Trigonal V2CrS6 from first principles

This crystal was modelled from VS2 (P-3m1) by replacing 33.3% of the V by Cr in an ordered pattern.

Structure relaxed by r2SCAN+rVV10 in our DFT code. Also run on that structure: the hybrid HSE06 (our DFT code). Relaxed separately: rVV10 (our DFT code).

Computing times, on virtual CPUs of a shared AMD EPYC server
Method | k-points | One run
r2SCAN+rVV10 (our DFT code) | 7×7×6 | 2 min on 1 CPU
r2SCAN+rVV10 (VASP) | 7×7×6 | not given
rVV10 (our DFT code) | 7×7×6 | 80 s on 1 CPU
r2SCAN+SOC (VASP) | 7×7×6 | not given
r2SCAN (our DFT code) | 7×7×6 | 53 s on 1 CPU
MS1 (VASP) | 7×7×6 | not given
HSE06 (our DFT code) | 7×7×6 | 2.2 min on 8 CPUs
HSE12 (our DFT code) | 4×4×3 | 92 s on 2 CPUs
PBEsol+DMFT (w2dynamics) | 8×8×6 | not given
One run is the wall time to compute the 9-atom cell from scratch, at fixed geometry with those k-points, plus any analysis of its bands, orbitals and charges, which differs between methods. DMFT's k-points and times are for primitive cells, which can have fewer atoms, and one run covers its bands and all the iterations of its loop.

r2SCAN+rVV10 tends to overstate a metal's moments. The formation energy's elemental references include the S8 molecule. HSE06 tends to make a metal's bands too wide and its moments too large, so a GGA is often nearer to measurement. The density of states is a broadened average over interpolated bands, and can be 20% or more from the value at the Fermi level itself. Bulk V2CrS6 was computed with parallel spins. At its relaxed geometry under rVV10, the lower of two antiparallel starts ends within 15 meV per magnetic atom, so the true order is left open. That test may not hold for r2SCAN+rVV10, which finds much larger moments.

Trigonal, P-31m (No. 162), with a = 5.685 Å, c = 5.687 Å
S 6k (0, 0.6659, 0.246)
Cr 1a (0, 0, 0)
V 2c (1/3, 2/3, 0)

Formation energy (eV/atom): r2SCAN+rVV10 gives −1.020, rVV10 gives −0.888
Spin moment per atom (μB): r2SCAN+rVV10 gives 0.45, HSE06 gives 0.45, rVV10 gives 0.14
Volume per atom (Å³): r2SCAN+rVV10 gives 17.69, rVV10 gives 17.72
Bulk modulus (GPa): rVV10 gives 44
Density of states within 0.4 eV of E_F (states/eV per atom): r2SCAN+rVV10 gives 0.50, HSE06 gives 0.25, rVV10 gives 0.60
Shear modulus (GPa): rVV10 gives 26

It has no band gap in r2SCAN+rVV10, and the states at the Fermi level are mainly V d and S p. It has none in HSE06 either. Dynamical mean-field theory (PBEsol+DMFT in w2dynamics; U = 4.5 eV and J = 0.7 eV on Cr d; U = 4.9 eV and J = 0.64 eV on V d; a static U of 3 eV on S p) describes the paramagnet at 600 K. Such results depend on U and J, and some true Mott insulators stay metals. The paramagnet is a metal whose carriers scatter off the localised d electrons of Cr, so no mass enhancement is given. It has unscreened d moments of up to 2.4 μB.

At 0 K, r2SCAN+rVV10 finds it unstable, with imaginary vibration at the zone centre (down to 121i cm⁻¹), though rVV10 finds no imaginary vibration at the zone centre.